Na2H4InO4Br (P4/nmm)

This crystal was built from Na2H4AlO4Cl (P4/nmm) by replacing Al by B, then replacing B by In, then replacing Cl by Br.

Method
The geometry is from HSE06 (VASP, 520 eV cutoff) under symmetry constraints. Single-point runs followed with G0W0@r2SCAN (VASP). Values from r2SCAN (VASP) follow a separate relaxation.

Computing times, on virtual CPUs of a shared AMD EPYC server
Method | k-points | One run
HSE06 (VASP) | 2×2×3 | 3.2 min on 16 CPUs
r2SCAN (VASP) | 3×3×4 | 4.1 min on 2 CPUs
SCAN (VASP) | 3×3×4 | 8.4 min on 2 CPUs
DD-RSH-CAM (VASP) | 2×2×2 | 3.8 min on 6 CPUs
G0W0@r2SCAN (VASP) | 2×2×2 | 8.6 min on 16 CPUs
evGW0@PBEsol (VASP) | 1×1×2 | 6.6 min on 6 CPUs
G0W0+BSE (VASP) | 3×3×4 | 8.8 min on 16 CPUs
One run is the wall time to compute the 24-atom cell from scratch, at fixed geometry with those k-points, plus any analysis of its bands, orbitals and charges, which differs between methods. One run of DD-RSH-CAM (VASP) leaves out the run for its permittivity. Semilocal runs correct the energies, forces and stresses of HSE06 (VASP) for a coarse k-mesh, and a single run's time leaves them out. The time of a method with +BSE in its name includes its semilocal bands and screening, but not the run whose gap it borrows.

The G0W0@r2SCAN gap is rough, as its basis and k-mesh aren't fully converged. The formation energy's elemental references include the Br2 molecule. The HSE06 k-mesh is coarse, which can put its gap about 0.05 eV off.

Structure
The crystal is tetragonal, P4/nmm (No. 129, origin choice 1), with a = 7.921 Å, c = 5.317 Å. Its sites are H 8i (0, 0.300, 0.140); O 8i (0, 0.200, 0.246); Na 4e (1/4, 1/4, 1/2); In 2a (0, 0, 0); Br 2c (1/2, 0, 0.212). Na has 2 Br at 3.19 and 4 O at 2.43 Å; In has 4 O at 2.05 Å.

Properties
Property | HSE06 | G0W0@r2SCAN | r2SCAN
Band gap (eV) | 4.78 | 6.12 | 3.93
Formation energy (eV/atom) | −1.385 | n/a | −1.451
Volume per atom (Å³) | 13.90 | n/a | 13.46
Harmonic-mean electron mass (m_e) | 0.427 | n/a | 0.429
Harmonic-mean hole mass (m_e) | 1.73 | n/a | 1.46

The self-consistent evGW0@PBEsol in the program VASP gives a band gap of 6.15 eV. Excitons were added by the Bethe-Salpeter equation (G0W0+BSE, in VASP), on PBEsol bands moved rigidly to the gap of G0W0@r2SCAN. In tests, such excitons' binding energies lay up to 35% above those of published calculations. The ions are held still. In a polar crystal their screening weakens the real binding, at times severalfold if it is well under 1 eV. The equation's k-mesh and limited bands can put its refractive index 5% off, or 10% near the absorption edge. Too narrow a borrowed gap puts the excitons too low by as much, and an index too high. In G0W0+BSE, the lowest direct exciton's binding energy is 1.20 eV, the lowest bright exciton's energy is 5.12 eV and the mean refractive index at 589 nm is 1.67. The binding energy counts from the smallest direct gap, and that exciton is dark or weak.

Stability
At 0 K, the machine-learned potential SevenNet-l3i5+D3(BJ) finds no imaginary vibration in a supercell of 48 atoms.